Relaxed structures: CsN3

In CsN3, every Cs atom was replaced by Na, K or Rb. Each began in the structure of CsN3, and the atoms and the lattice relaxed within its symmetry.

CsN3 (I4/mcm), relaxed in r2SCAN (our DFT code):
{"group": "I4/mcm", "cell": {"a": 6.571, "c": 8.087}, "sites": [["Cs", "4a", 0, 0, 0.25], ["N", "4d", 0, 0.5, 0], ["N", "8h", 0.1268, 0.3732, 0]]}

CsN3 (I4/mcm), relaxed in PBEsol (our DFT code):
{"group": "I4/mcm", "cell": {"a": 6.516, "c": 7.964}, "sites": [["Cs", "4a", 0, 0, 0.25], ["N", "4d", 0, 0.5, 0], ["N", "8h", 0.1284, 0.3716, 0]]}

CsN3 (I4/mcm), relaxed in r2SCAN+D3(BJ)-ATM (our DFT code):
{"group": "I4/mcm", "cell": {"a": 6.539, "c": 8.026}, "sites": [["Cs", "4a", 0, 0, 0.25], ["N", "4d", 0, 0.5, 0], ["N", "8h", 0.1273, 0.3727, 0]]}

CsN3 (I4/mcm), relaxed in vdW-DF-cx (SIESTA):
{"group": "I4/mcm", "cell": {"a": 6.491, "c": 8.033}, "sites": [["Cs", "4a", 0, 0, 0.25], ["N", "4d", 0, 0.5, 0], ["N", "8h", 0.1328, 0.3672, 0]]}

NaN3 (I4/mcm), unstable to distortion according to a learned potential, relaxed in r2SCAN (our DFT code):
{"group": "I4/mcm", "cell": {"a": 5.68, "c": 6.167}, "sites": [["N", "4d", 0, 0.5, 0], ["N", "8h", 0.146, 0.354, 0], ["Na", "4a", 0, 0, 0.25]]}

NaN3 (I4/mcm), unstable to distortion according to a learned potential, relaxed in PBEsol (our DFT code):
{"group": "I4/mcm", "cell": {"a": 5.674, "c": 6.207}, "sites": [["N", "4d", 0, 0.5, 0], ["N", "8h", 0.1468, 0.3532, 0], ["Na", "4a", 0, 0, 0.25]]}

NaN3 (I4/mcm), unstable to distortion according to a learned potential, relaxed in r2SCAN+D3(BJ)-ATM (our DFT code):
{"group": "I4/mcm", "cell": {"a": 5.656, "c": 6.109}, "sites": [["N", "4d", 0, 0.5, 0], ["N", "8h", 0.1465, 0.3535, 0], ["Na", "4a", 0, 0, 0.25]]}

NaN3 (I4/mcm), unstable to distortion according to a learned potential, relaxed in vdW-DF-cx (SIESTA):
{"group": "I4/mcm", "cell": {"a": 5.738, "c": 6.24}, "sites": [["N", "4d", 0, 0.5, 0], ["N", "8h", 0.1495, 0.3505, 0], ["Na", "4a", 0, 0, 0.25]]}

KN3 (I4/mcm), relaxed in r2SCAN (our DFT code):
{"group": "I4/mcm", "cell": {"a": 6.1, "c": 7.015}, "sites": [["K", "4a", 0, 0, 0.25], ["N", "4d", 0, 0.5, 0], ["N", "8h", 0.1363, 0.3637, 0]]}

KN3 (I4/mcm), relaxed in vdW-DF-cx (SIESTA):
{"group": "I4/mcm", "cell": {"a": 6.108, "c": 7.084}, "sites": [["K", "4a", 0, 0, 0.25], ["N", "4d", 0, 0.5, 0], ["N", "8h", 0.1408, 0.3592, 0]]}

RbN3 (I4/mcm), relaxed in vdW-DF-cx (SIESTA):
{"group": "I4/mcm", "cell": {"a": 6.29, "c": 7.518}, "sites": [["N", "4d", 0, 0.5, 0], ["N", "8h", 0.1368, 0.3632, 0], ["Rb", "4a", 0, 0, 0.25]]}

RbN3 (I4/mcm), held on the lattice of CsN3, relaxed in r2SCAN (our DFT code):
{"group": "I4/mcm", "cell": {"a": 6.572, "c": 8.086}, "sites": [["N", "4d", 0, 0.5, 0], ["N", "8h", 0.1269, 0.3731, 0], ["Rb", "4a", 0, 0, 0.25]]}

RbN3 (I4/mcm), held on the lattice of CsN3, relaxed in PBEsol (our DFT code):
{"group": "I4/mcm", "cell": {"a": 6.516, "c": 7.964}, "sites": [["N", "4d", 0, 0.5, 0], ["N", "8h", 0.1285, 0.3715, 0], ["Rb", "4a", 0, 0, 0.25]]}

RbN3 (I4/mcm), held on the lattice of CsN3, relaxed in vdW-DF-cx (SIESTA):
{"group": "I4/mcm", "cell": {"a": 6.491, "c": 8.033}, "sites": [["N", "4d", 0, 0.5, 0], ["N", "8h", 0.1329, 0.3671, 0], ["Rb", "4a", 0, 0, 0.25]]}
